Relaxed structures: In5GaP3As3

In In5GaP3As3, one P atom in 6 (site 3 of 3) was replaced by N, Ge or Te. All runs used one cell of 24 atoms, in which the atoms and the lattice relaxed.

In5GaP3As3 (Pmm2), relaxed in r2SCAN:
{"group": "Pmm2", "cell": {"a": 4.188, "b": 4.195, "c": 17.832}, "sites": [["As", "1a", 0, 0, 0.0043], ["As", "1a", 0, 0, 0.6628], ["As", "1d", 0.5, 0.5, 0.1809], ["Ga", "1c", 0.5, 0, 0.2563], ["In", "1b", 0, 0.5, 0.0922], ["In", "1b", 0, 0.5, 0.4096], ["In", "1b", 0, 0.5, 0.7507], ["In", "1c", 0.5, 0, 0.5747], ["In", "1c", 0.5, 0, 0.9161], ["P", "1a", 0, 0, 0.3267], ["P", "1d", 0.5, 0.5, 0.4922], ["P", "1d", 0.5, 0.5, 0.8335]]}

In5GaP3As3 (Pmm2), relaxed in PBEsol:
{"group": "Pmm2", "cell": {"a": 4.174, "b": 4.181, "c": 17.739}, "sites": [["As", "1a", 0, 0, 0.0042], ["As", "1a", 0, 0, 0.6627], ["As", "1d", 0.5, 0.5, 0.181], ["Ga", "1c", 0.5, 0, 0.2566], ["In", "1b", 0, 0.5, 0.0922], ["In", "1b", 0, 0.5, 0.4097], ["In", "1b", 0, 0.5, 0.7507], ["In", "1c", 0.5, 0, 0.5745], ["In", "1c", 0.5, 0, 0.9158], ["P", "1a", 0, 0, 0.327], ["P", "1d", 0.5, 0.5, 0.4922], ["P", "1d", 0.5, 0.5, 0.8334]]}

In5GaP3As3 (Pmm2), relaxed in HISS:
{"group": "Pmm2", "cell": {"a": 4.156, "b": 4.163, "c": 17.732}, "sites": [["As", "1a", 0, 0, 0.004], ["As", "1a", 0, 0, 0.6629], ["As", "1d", 0.5, 0.5, 0.1805], ["Ga", "1c", 0.5, 0, 0.2563], ["In", "1b", 0, 0.5, 0.0919], ["In", "1b", 0, 0.5, 0.4099], ["In", "1b", 0, 0.5, 0.7507], ["In", "1c", 0.5, 0, 0.5749], ["In", "1c", 0.5, 0, 0.9159], ["P", "1a", 0, 0, 0.3271], ["P", "1d", 0.5, 0.5, 0.4925], ["P", "1d", 0.5, 0.5, 0.8334]]}

In5GaP3As3 (Pmm2), relaxed in HSE06:
{"group": "Pmm2", "cell": {"a": 4.185, "b": 4.193, "c": 17.849}, "sites": [["As", "1a", 0, 0, 0.004], ["As", "1a", 0, 0, 0.6629], ["As", "1d", 0.5, 0.5, 0.1806], ["Ga", "1c", 0.5, 0, 0.2564], ["In", "1b", 0, 0.5, 0.0919], ["In", "1b", 0, 0.5, 0.4099], ["In", "1b", 0, 0.5, 0.7507], ["In", "1c", 0.5, 0, 0.5748], ["In", "1c", 0.5, 0, 0.9158], ["P", "1a", 0, 0, 0.3272], ["P", "1d", 0.5, 0.5, 0.4924], ["P", "1d", 0.5, 0.5, 0.8334]]}

N substituting for P (site 3 of 3) in In5GaP3As3 (Pmm2), 1 in 6, relaxed in r2SCAN:
24
Lattice="-4.1349 4.1436 0 -4.1349 -4.1436 0 4.1349 0 17.5501" pbc="T T T"
In -4.067 -2.072 1.494
In -4.203 2.072 1.494
As -2.067 2.072 3.04
As -2.067 -2.072 3.156
Ga -6.202 -0.034 4.458
Ga -2.067 0.034 4.458
P -4.135 0 5.73
P 0 0 5.73
In -4.095 -2.072 7.228
In -4.175 2.072 7.228
P -2.067 2.072 8.66
P -2.067 -2.072 8.779
In 2.067 -0.066 10.209
In -2.067 0.066 10.209
As -4.135 0 11.797
As 0 0 11.797
In -0.21 -2.072 13.377
In 0.21 2.072 13.377
N -2.067 -2.072 14.627
P -2.067 2.072 14.63
In -2.067 -0.213 15.875
In 2.067 0.213 15.875
As -4.135 0 17.462
As 0 0 17.462

N substituting for P (site 3 of 3) in In5GaP3As3 (Pmm2), 1 in 6, relaxed in PBEsol:
24
Lattice="-4.1179 4.1336 0 -4.1179 -4.1336 0 4.1179 0 17.4874" pbc="T T T"
In -4.045 -2.067 1.487
In -4.191 2.067 1.487
As -2.059 2.067 3.026
As -2.059 -2.067 3.155
Ga -6.177 -0.039 4.448
Ga -2.059 0.039 4.448
P -4.118 0 5.715
P 0 0 5.715
In -4.074 -2.067 7.204
In -4.162 2.067 7.204
P -2.059 2.067 8.624
P -2.059 -2.067 8.754
In 2.059 -0.069 10.168
In -2.059 0.069 10.168
As -4.118 0 11.755
As 0 0 11.755
In -0.21 -2.067 13.329
In 0.21 2.067 13.329
N -2.059 -2.067 14.573
P -2.059 2.067 14.578
In -2.059 -0.215 15.809
In 2.059 0.215 15.809
As -4.118 0 17.399
As 0 0 17.399

N substituting for P (site 3 of 3) in In5GaP3As3 (Pmm2), 1 in 6, relaxed in HISS:
24
Lattice="-4.1013 4.1093 0 -4.1013 -4.1093 0 4.1013 0 17.4535" pbc="T T T"
In -4.036 -2.055 1.48
In -4.166 2.055 1.48
As -2.051 2.055 3.017
As -2.051 -2.055 3.127
Ga -6.152 -0.032 4.432
Ga -2.051 0.032 4.432
P -4.101 0 5.704
P 0 0 5.704
In -4.065 -2.055 7.194
In -4.137 2.055 7.194
P -2.051 2.055 8.622
P -2.051 -2.055 8.732
In 2.051 -0.062 10.157
In -2.051 0.062 10.157
As -4.101 0 11.736
As 0 0 11.736
In -0.211 -2.055 13.305
In 0.211 2.055 13.305
N -2.051 -2.055 14.546
P -2.051 2.055 14.548
In -2.051 -0.213 15.784
In 2.051 0.213 15.784
As -4.101 0 17.36
As 0 0 17.36

N substituting for P (site 3 of 3) in In5GaP3As3 (Pmm2), 1 in 6, relaxed in HSE06:
24
Lattice="-4.1315 4.1398 0 -4.1315 -4.1398 0 4.1315 0 17.5657" pbc="T T T"
In -4.065 -2.07 1.49
In -4.198 2.07 1.49
As -2.066 2.07 3.037
As -2.066 -2.07 3.149
Ga -6.197 -0.033 4.463
Ga -2.066 0.033 4.463
P -4.132 0 5.742
P 0 0 5.742
In -4.094 -2.07 7.241
In -4.169 2.07 7.241
P -2.066 2.07 8.675
P -2.066 -2.07 8.789
In 2.066 -0.064 10.221
In -2.066 0.064 10.221
As -4.132 0 11.81
As 0 0 11.81
In -0.211 -2.07 13.391
In 0.211 2.07 13.391
N -2.066 -2.07 14.638
P -2.066 2.07 14.642
In -2.066 -0.215 15.884
In 2.066 0.215 15.884
As -4.132 0 17.471
As 0 0 17.471

Ge substituting for P (site 3 of 3) in In5GaP3As3 (Pmm2), 1 in 6, relaxed in r2SCAN:
24
Lattice="-4.1556 4.1969 0 -4.1556 -4.1969 0 4.1556 0 18.1361" pbc="T T T"
As -4.156 0 0.141
As 0 0 0.141
In -4.173 -2.098 1.715
In -4.138 2.098 1.715
As -2.078 -2.098 3.302
As -2.078 2.098 3.333
Ga -6.233 0.008 4.663
Ga -2.078 -0.008 4.663
P -4.156 0 5.929
P 0 0 5.929
In -4.165 -2.098 7.407
In -4.146 2.098 7.407
P -2.078 -2.098 8.88
P -2.078 2.098 8.912
In -2.078 -0.015 10.367
In 2.078 0.015 10.367
As -4.156 0 11.968
As 0 0 11.968
In 0.014 -2.098 13.555
In -0.014 2.098 13.555
Ge -2.078 -2.098 15.143
P -2.078 2.098 15.131
In -2.078 0.015 16.653
In 2.078 -0.015 16.653

Ge substituting for P (site 3 of 3) in In5GaP3As3 (Pmm2), 1 in 6, relaxed in PBEsol:
24
Lattice="-4.1396 4.1832 0 -4.1396 -4.1832 0 4.1396 0 18.0456" pbc="T T T"
As -4.14 0 0.137
As 0 0 0.137
In -4.16 -2.092 1.704
In -4.12 2.092 1.704
As -2.07 -2.092 3.283
As -2.07 2.092 3.321
Ga -6.209 0.01 4.644
Ga -2.07 -0.01 4.644
P -4.14 0 5.904
P 0 0 5.904
In -4.151 -2.092 7.372
In -4.128 2.092 7.372
P -2.07 -2.092 8.833
P -2.07 2.092 8.871
In -2.07 -0.018 10.312
In 2.07 0.018 10.312
As -4.14 0 11.91
As 0 0 11.91
In 0.018 -2.092 13.489
In -0.018 2.092 13.489
Ge -2.07 -2.092 15.065
P -2.07 2.092 15.054
In -2.07 0.019 16.564
In 2.07 -0.019 16.564

Ge substituting for P (site 3 of 3) in In5GaP3As3 (Pmm2), 1 in 6, relaxed in HSE06:
24
Lattice="-4.1707 4.1867 0 -4.1707 -4.1867 0 4.1707 0 18.1316" pbc="T T T"
As -4.171 0 0.135
As 0 0 0.135
In -4.188 -2.093 1.716
In -4.153 2.093 1.716
As -2.085 -2.093 3.293
As -2.085 2.093 3.325
Ga -6.256 0.008 4.666
Ga -2.085 -0.008 4.666
P -4.171 0 5.935
P 0 0 5.935
In -4.18 -2.093 7.415
In -4.161 2.093 7.415
P -2.085 -2.093 8.877
P -2.085 2.093 8.91
In -2.085 -0.017 10.368
In 2.085 0.017 10.368
As -4.171 0 11.958
As 0 0 11.958
In 0.02 -2.093 13.551
In -0.02 2.093 13.551
Ge -2.085 -2.093 15.119
P -2.085 2.093 15.115
In -2.085 0.021 16.66
In 2.085 -0.021 16.66

Te substituting for P (site 3 of 3) in In5GaP3As3 (Pmm2), 1 in 6, relaxed in r2SCAN:
24
Lattice="-4.2709 4.2409 0 -4.2709 -4.2409 0 4.2709 0 18.018" pbc="T T T"
As -4.271 0 0.198
As 0 0 0.198
In -4.301 -2.12 1.798
In -4.241 2.12 1.798
As -2.135 -2.12 3.297
As -2.135 2.12 3.353
Ga -6.406 0.018 4.678
Ga -2.135 -0.018 4.678
P -4.271 0 5.875
P 0 0 5.875
In -4.287 -2.12 7.329
In -4.255 2.12 7.329
P -2.135 -2.12 8.769
P -2.135 2.12 8.817
In -2.135 -0.027 10.23
In 2.135 0.027 10.23
As -4.271 0 11.807
As 0 0 11.807
In 0.192 -2.12 13.327
In -0.192 2.12 13.327
Te -2.135 -2.12 15.022
P -2.135 2.12 15.006
In 2.135 -0.213 16.726
In -2.135 0.213 16.726

Te substituting for P (site 3 of 3) in In5GaP3As3 (Pmm2), 1 in 6, relaxed in PBEsol:
24
Lattice="-4.2522 4.2223 0 -4.2522 -4.2223 0 4.2522 0 17.9357" pbc="T T T"
As -4.252 0 0.194
As 0 0 0.194
In -4.285 -2.111 1.786
In -4.22 2.111 1.786
As -2.126 -2.111 3.281
As -2.126 2.111 3.344
Ga -6.378 0.02 4.658
Ga -2.126 -0.02 4.658
P -4.252 0 5.853
P 0 0 5.853
In -4.271 -2.111 7.301
In -4.234 2.111 7.301
P -2.126 -2.111 8.724
P -2.126 2.111 8.779
In -2.126 -0.028 10.184
In 2.126 0.028 10.184
As -4.252 0 11.753
As 0 0 11.753
In 0.191 -2.111 13.27
In -0.191 2.111 13.27
P -2.126 2.111 14.936
Te -2.126 -2.111 14.951
In 2.126 -0.209 16.641
In -2.126 0.209 16.641

Te substituting for P (site 3 of 3) in In5GaP3As3 (Pmm2), 1 in 6, relaxed in HSE06:
24
Lattice="-4.2441 4.2534 0 -4.2441 -4.2534 0 4.2441 0 18.0893" pbc="T T T"
As -4.244 0 0.198
As 0 0 0.198
In -4.271 -2.127 1.788
In -4.218 2.127 1.788
As -2.122 -2.127 3.315
As -2.122 2.127 3.359
Ga -6.366 0.014 4.684
Ga -2.122 -0.014 4.684
P -4.244 0 5.919
P 0 0 5.919
In -4.259 -2.127 7.368
In -4.23 2.127 7.368
P -2.122 -2.127 8.816
P -2.122 2.127 8.859
In -2.122 -0.025 10.272
In 2.122 0.025 10.272
As -4.244 0 11.862
As 0 0 11.862
In 0.196 -2.127 13.376
In -0.196 2.127 13.376
Te -2.122 -2.127 15.077
P -2.122 2.127 15.078
In 2.122 -0.198 16.772
In -2.122 0.198 16.772
